Relaxed structures: K2MnF4

In K2MnF4, every Mn atom was replaced by Cr, Co, Ni or Cu. Each began in the structure of K2MnF4, and the atoms and the lattice relaxed within its symmetry.

K2CrF4 (Fmmm), spin-polarized, not the ground state, unstable to distortion according to a learned potential, relaxed in PBEsol (VASP):
{"group": "Fmmm", "cell": {"a": 5.993, "b": 5.994, "c": 12.617}, "sites": [["Cr", "4a", 0, 0, 0], ["F", "8e", 0.25, 0.25, 0], ["F", "8i", 0, 0, 0.1559], ["K", "8i", 0, 0, 0.3595]]}

K2CoF4 (I4/mmm), spin-polarized, relaxed in PBEsol (VASP):
{"group": "I4/mmm", "cell": {"a": 4.049, "c": 12.896}, "sites": [["Co", "2a", 0, 0, 0], ["F", "4c", 0, 0.5, 0], ["F", "4e", 0, 0, 0.1545], ["K", "4e", 0, 0, 0.3566]]}

K2CuF4 (I4/mmm), spin-polarized, not the ground state, relaxed in PBEsol (VASP):
{"group": "I4/mmm", "cell": {"a": 4.048, "c": 12.841}, "sites": [["Cu", "2a", 0, 0, 0], ["F", "4c", 0, 0.5, 0], ["F", "4e", 0, 0, 0.1538], ["K", "4e", 0, 0, 0.3571]]}

K2CoF4 (I4/mmm), held on the lattice of K2MnF4, spin-polarized, relaxed in PBEsol (VASP):
{"group": "I4/mmm", "cell": {"a": 4.156, "c": 13.13}, "sites": [["Co", "2a", 0, 0, 0], ["F", "4c", 0, 0.5, 0], ["F", "4e", 0, 0, 0.1508], ["K", "4e", 0, 0, 0.3596]]}
